Relaxed structures: GeSi2N4

A uniaxial stress strained GeSi2N4 along [001]. Positive strain is tensile. Indices refer to the conventional cell of the ordered crystal (Pm). On the hexagonal axes of the simpler crystal in which Si and Ge aren't told apart, [001] is of the type <11-20>. The atoms and the rest of the lattice relaxed, so that the only stress is the imposed one.

GeSi2N4 (Pm), -1% uniaxial strain along [001], relaxed in PBE (VASP):
{"group": "Pm", "cell": {"a": 7.734, "b": 2.989, "c": 7.811, "beta": 119.44}, "sites": [["Ge", "1a", 0.4077, 0, 0.178], ["Ge", "1b", 0.169, 0.5, 0.7633], ["N", "1a", 0.0168, 0, 0.6959], ["N", "1a", 0.2968, 0, 0.3399], ["N", "1a", 0.6743, 0, 0.9697], ["N", "1a", 0.6779, 0, 0.3391], ["N", "1b", 0.3309, 0.5, 0.029], ["N", "1b", 0.3409, 0.5, 0.665], ["N", "1b", 0.6963, 0.5, 0.6657], ["N", "1b", 0.9703, 0.5, 0.2981], ["Si", "1a", 0.7619, 0, 0.5905], ["Si", "1a", 0.8287, 0, 0.23], ["Si", "1b", 0.2313, 0.5, 0.4095], ["Si", "1b", 0.5973, 0.5, 0.8262]]}

GeSi2N4 (Pm), -2% uniaxial strain along [001], relaxed in PBE (VASP):
{"group": "Pm", "cell": {"a": 7.656, "b": 2.993, "c": 7.819, "beta": 119.08}, "sites": [["Ge", "1a", 0.4059, 0, 0.1771], ["Ge", "1b", 0.1676, 0.5, 0.7642], ["N", "1a", 0.0156, 0, 0.6944], ["N", "1a", 0.3007, 0, 0.3445], ["N", "1a", 0.6762, 0, 0.9697], ["N", "1a", 0.6771, 0, 0.3373], ["N", "1b", 0.3267, 0.5, 0.0291], ["N", "1b", 0.3416, 0.5, 0.6669], ["N", "1b", 0.695, 0.5, 0.6635], ["N", "1b", 0.9715, 0.5, 0.2973], ["Si", "1a", 0.7593, 0, 0.5874], ["Si", "1a", 0.8299, 0, 0.2289], ["Si", "1b", 0.2341, 0.5, 0.4129], ["Si", "1b", 0.5988, 0.5, 0.8268]]}

GeSi2N4 (Pm), -3% uniaxial strain along [001], relaxed in PBE (VASP):
{"group": "Pm", "cell": {"a": 7.578, "b": 2.997, "c": 7.827, "beta": 118.72}, "sites": [["Ge", "1a", 0.4039, 0, 0.1762], ["Ge", "1b", 0.1661, 0.5, 0.7652], ["N", "1a", 0.0143, 0, 0.6929], ["N", "1a", 0.3047, 0, 0.3492], ["N", "1a", 0.6764, 0, 0.3354], ["N", "1a", 0.6781, 0, 0.9697], ["N", "1b", 0.3222, 0.5, 0.0292], ["N", "1b", 0.3424, 0.5, 0.6688], ["N", "1b", 0.6939, 0.5, 0.6614], ["N", "1b", 0.9728, 0.5, 0.2964], ["Si", "1a", 0.7565, 0, 0.5841], ["Si", "1a", 0.8313, 0, 0.2278], ["Si", "1b", 0.2369, 0.5, 0.4163], ["Si", "1b", 0.6004, 0.5, 0.8273]]}

GeSi2N4 (Pm), -3% uniaxial strain along [001], other dimensions held, relaxed in PBE (VASP):
{"group": "Pm", "cell": {"a": 7.578, "b": 2.986, "c": 7.745, "beta": 119.05}, "sites": [["Ge", "1a", 0.4055, 0, 0.1753], ["Ge", "1b", 0.1654, 0.5, 0.7627], ["N", "1a", 0.0141, 0, 0.694], ["N", "1a", 0.3027, 0, 0.3454], ["N", "1a", 0.6771, 0, 0.9706], ["N", "1a", 0.6771, 0, 0.3368], ["N", "1b", 0.3256, 0.5, 0.028], ["N", "1b", 0.3417, 0.5, 0.6675], ["N", "1b", 0.6939, 0.5, 0.6633], ["N", "1b", 0.9729, 0.5, 0.2977], ["Si", "1a", 0.7569, 0, 0.5868], ["Si", "1a", 0.8318, 0, 0.2299], ["Si", "1b", 0.2361, 0.5, 0.4134], ["Si", "1b", 0.5992, 0.5, 0.8285]]}
